Orthorhombic Pd4Pt3 from first principles

Pd4Pt3 was modelled from Rh4Pt3 (Imm2) by replacing Rh by Ru, then replacing Ru by Pd.

VASP relaxed the cell in PBEsol, with PBE PAW potentials (Pd, Pt), a 450 eV cutoff, Gaussian smearing of 0.1 eV. A copy was also relaxed with the machine-learned potential PET-OMat-S.

Computing times, on virtual CPUs of a shared Intel Xeon server
Method | k-points | One run
PBEsol (VASP) | 13×13×13 | 2.7 min on 6 CPUs
r2SCAN (VASP) | 13×13×13 | 7.7 min on 8 CPUs
PET-OMat-S | n/a | under 1 s on 1 CPU
One run is the wall time to compute the 7-atom cell from scratch, at fixed geometry with those k-points, plus any analysis of its bands, orbitals and charges, which differs between methods.

The density of states is a broadened average over interpolated bands, and can be 20% or more from the value at the Fermi level itself.

The crystal is orthorhombic (Imm2). Its primitive cell in extended XYZ format, in Å:
7
Lattice="-2.7455 0 0 0 3.8962 0 1.3727 -1.9481 -9.6245" pbc="T T T"
Pd 0 0 -0.06
Pd -1.373 1.948 -6.937
Pd -1.373 1.948 -4.192
Pd 0 0 -8.299
Pt -1.373 1.948 -1.422
Pt 0 0 -5.573
Pt 0 0 -2.811

Formation energy (eV/atom): PBEsol gives −0.020, PET-OMat-S gives −0.034
Volume per atom (Å³): PBEsol gives 14.71, PET-OMat-S gives 15.38
Bulk modulus (GPa): PET-OMat-S gives 197
Density of states at E_F (states/eV per atom): PBEsol gives 1.94

It has no band gap in PBEsol, and the states at the Fermi level are mainly Pd d and Pt d.

At 0 K, PET-OMat-S finds no imaginary vibration in a supercell of 56 atoms.